Relaxed structures: LiScCoH5

Biaxial strain was applied to LiScCoH5 in the (001) plane. Positive strain is tensile. Indices refer to the conventional cell of the ordered crystal (P4/nmm). The atoms and the rest of the lattice relaxed, so that the only stress is the imposed one.

LiScCoH5 (P4/nmm), -3% biaxial strain in the (001) plane, relaxed in PBE (GPAW):
{"group": "P4/nmm", "origin": 2, "cell": {"a": 4.376, "c": 6.67}, "sites": [["Co", "2c", 0.25, 0.25, 0.7724], ["H", "2c", 0.25, 0.25, 0.5353], ["H", "8j", 0.0003, 0.0003, 0.7707], ["Li", "2b", 0.25, 0.75, 0.5], ["Sc", "2a", 0.25, 0.75, 0]]}

LiScCoH5 (P4/nmm), -1.5% biaxial strain in the (001) plane, relaxed in PBE (GPAW):
{"group": "P4/nmm", "origin": 2, "cell": {"a": 4.444, "c": 6.623}, "sites": [["Co", "2c", 0.25, 0.25, 0.7735], ["H", "2c", 0.25, 0.25, 0.535], ["H", "8j", 0.0036, 0.0036, 0.7723], ["Li", "2b", 0.25, 0.75, 0.5], ["Sc", "2a", 0.25, 0.75, 0]]}

LiScCoH5 (P4/nmm), +1.5% biaxial strain in the (001) plane, relaxed in PBE (GPAW):
{"group": "P4/nmm", "origin": 2, "cell": {"a": 4.579, "c": 6.539}, "sites": [["Co", "2c", 0.25, 0.25, 0.7761], ["H", "2c", 0.25, 0.25, 0.5349], ["H", "8j", 0.0098, 0.0098, 0.7762], ["Li", "2b", 0.25, 0.75, 0.5], ["Sc", "2a", 0.25, 0.75, 0]]}

LiScCoH5 (P4/nmm), +3% biaxial strain in the (001) plane, relaxed in PBE (GPAW):
{"group": "P4/nmm", "origin": 2, "cell": {"a": 4.647, "c": 6.501}, "sites": [["Co", "2c", 0.25, 0.25, 0.7776], ["H", "2c", 0.25, 0.25, 0.5352], ["H", "8j", 0.0128, 0.0128, 0.7785], ["Li", "2b", 0.25, 0.75, 0.5], ["Sc", "2a", 0.25, 0.75, 0]]}

LiScCoH5 (P4/nmm), +3% biaxial strain in the (001) plane, other dimensions held, relaxed in PBE (GPAW):
{"group": "P4/nmm", "origin": 2, "cell": {"a": 4.647, "c": 6.578}, "sites": [["Co", "2c", 0.25, 0.25, 0.7793], ["H", "2c", 0.25, 0.25, 0.5389], ["H", "8j", 0.0128, 0.0128, 0.7807], ["Li", "2b", 0.25, 0.75, 0.5], ["Sc", "2a", 0.25, 0.75, 0]]}
